La4Y2Ge3Se3 (P-1)

This crystal was derived from Y2CSe (R-3m) by replacing 66.7% of the Y by La in an ordered pattern, then replacing C by Ge, then rearranging the La and Y atoms into a pattern of space group P-1.

Method
Our DFT code relaxed the cell in r2SCAN, with our DFT code's soft PAW datasets, plane waves to 500 eV, Gaussian smearing of 0.1 eV. That geometry also served for the hybrid HSE06 (our DFT code). A copy was also relaxed with PBEsol (our DFT code).

Computing times, on virtual CPUs of a shared AMD EPYC server
Method | k-points | One run
r2SCAN (our DFT code) | 6×6×5 | 2.6 min on 2 CPUs
r2SCAN (VASP) | 6×6×5 | not given
PBEsol (our DFT code) | 6×6×5 | 1.8 min on 2 CPUs
HSE06 (our DFT code) | 6×6×5 | 1.7 min on 16 CPUs
HISS (our DFT code) | 6×6×5 | 2 min on 16 CPUs
One run is the wall time to compute the 12-atom cell from scratch, at fixed geometry with those k-points, plus any analysis of its bands, orbitals and charges, which differs between methods.

HSE06 tends to make a metal's bands too wide and its moments too large, so a GGA is often nearer to measurement. The density of states is a broadened average over interpolated bands, and can be 20% or more from the value at the Fermi level itself. The k-mesh alone can make changes of about 3% in the density of states, so its trend here is hardly resolved.

Structure
The crystal is triclinic (P-1). Its primitive cell in POSCAR format:
La4Y2Ge3Se3
1.0
-0.0137 -7.4794 0.0017
-6.4745 -3.733 0.0099
2.1441 -1.2361 -7.0736
Ge Se La Y
3 3 4 2
Direct
0.9942 0.9942 0
0.3172 0.3332 0.0001
0.6712 0.6552 0.9999
0.4942 0.4942 0.5
0.8387 0.8066 0.4994
0.1498 0.1818 0.5006
0.2497 0.7427 0.2406
0.58 0.0746 0.2405
0.4084 0.9138 0.7595
0.7387 0.2458 0.7594
0.918 0.403 0.2306
0.0705 0.5854 0.7694

Properties
Method | Formation energy (eV/atom) | Volume per atom (Å³) | Density of states within 0.4 eV of E_F (states/eV per atom)
r2SCAN | −1.648 | 28.50 | 0.32
HSE06 | n/a | n/a | 0.22
PBEsol | −1.430 | 27.09 | 0.40

It has no band gap in r2SCAN, and the states at the Fermi level are mainly Ge p and La d. It has none in HSE06 or HISS either.

Stability
At 0 K, the machine-learned potential PET-OMAD-S finds no imaginary vibration at the zone centre. In r2SCAN another ordering, of space group Cm, lies 4 meV/atom lower.